Relaxed structures: ZrSi

Biaxial strain was applied to ZrSi in the (010) plane. Positive strain is tensile. The atoms and the rest of the lattice relaxed, so that the only stress is the imposed one.

ZrSi (Pnma), -1.5% biaxial strain in the (010) plane, relaxed in PBE (VASP):
{"group": "Pnma", "cell": {"a": 6.912, "b": 3.848, "c": 5.243}, "sites": [["Si", "4c", 0.042, 0.25, 0.6383], ["Zr", "4c", 0.1767, 0.25, 0.1272]]}

ZrSi (Pnma), -0.75% biaxial strain in the (010) plane, relaxed in PBE (VASP):
{"group": "Pnma", "cell": {"a": 6.965, "b": 3.826, "c": 5.282}, "sites": [["Si", "4c", 0.0424, 0.25, 0.6381], ["Zr", "4c", 0.1763, 0.25, 0.1262]]}

ZrSi (Pnma), +0.75% biaxial strain in the (010) plane, relaxed in PBE (VASP):
{"group": "Pnma", "cell": {"a": 7.07, "b": 3.782, "c": 5.362}, "sites": [["Si", "4c", 0.043, 0.25, 0.6379], ["Zr", "4c", 0.1755, 0.25, 0.1243]]}

ZrSi (Pnma), +1.5% biaxial strain in the (010) plane, relaxed in PBE (VASP):
{"group": "Pnma", "cell": {"a": 7.123, "b": 3.76, "c": 5.402}, "sites": [["Si", "4c", 0.0433, 0.25, 0.6379], ["Zr", "4c", 0.1751, 0.25, 0.1234]]}

ZrSi (Pnma), +1.5% biaxial strain in the (010) plane, other dimensions held, relaxed in PBE (VASP):
{"group": "Pnma", "cell": {"a": 7.123, "b": 3.804, "c": 5.402}, "sites": [["Si", "4c", 0.0432, 0.25, 0.6381], ["Zr", "4c", 0.1755, 0.25, 0.1244]]}
